Relaxed structures: Rh2Pt7

In Rh2Pt7, one Pt atom in 21 (next to 6 Pt and 6 Rh) was replaced by Co or Ni. All runs used one cell of 27 atoms, in which the atoms and the lattice relaxed.

Co substituting for Pt (next to 6 Pt and 6 Rh) in Rh2Pt7 (P-31m), 1 in 21, spin-polarized, relaxed in r2SCAN:
{"group": "R-3m", "cell": {"a": 8.281, "c": 20.336}, "sites": [["Co", "3a", 0, 0, 0], ["Pt", "6c", 0, 0, 0.3333], ["Pt", "18h", 0.1097, 0.5549, 0.2238], ["Pt", "18h", 0.1099, 0.2197, 0.8921], ["Pt", "18h", 0.1103, 0.5551, 0.89], ["Rh", "18f", 0, 0.3276, 0]]}

Co substituting for Pt (next to 6 Pt and 6 Rh) in Rh2Pt7 (P-31m), 1 in 21, spin-polarized, relaxed in PBEsol:
{"group": "R-3m", "cell": {"a": 8.234, "c": 20.117}, "sites": [["Co", "3a", 0, 0, 0], ["Pt", "6c", 0, 0, 0.3334], ["Pt", "18h", 0.1098, 0.5549, 0.2235], ["Pt", "18h", 0.1099, 0.2198, 0.8918], ["Pt", "18h", 0.1103, 0.5552, 0.89], ["Rh", "18f", 0, 0.3279, 0]]}

Ni substituting for Pt (next to 6 Pt and 6 Rh) in Rh2Pt7 (P-31m), 1 in 21, spin-polarized, relaxed in r2SCAN:
{"group": "R-3m", "cell": {"a": 8.284, "c": 20.317}, "sites": [["Ni", "3a", 0, 0, 0], ["Pt", "6c", 0, 0, 0.3332], ["Pt", "18h", 0.1096, 0.5548, 0.2238], ["Pt", "18h", 0.1099, 0.2197, 0.8924], ["Pt", "18h", 0.1104, 0.5552, 0.8898], ["Rh", "18f", 0, 0.3303, 0]]}

Ni substituting for Pt (next to 6 Pt and 6 Rh) in Rh2Pt7 (P-31m), 1 in 21, spin-polarized, relaxed in PBEsol:
{"group": "R-3m", "cell": {"a": 8.228, "c": 20.122}, "sites": [["Ni", "3a", 0, 0, 0], ["Pt", "6c", 0, 0, 0.3332], ["Pt", "18h", 0.1098, 0.5549, 0.2235], ["Pt", "18h", 0.1101, 0.2201, 0.8918], ["Pt", "18h", 0.1104, 0.5552, 0.8897], ["Rh", "18f", 0, 0.3295, 0]]}
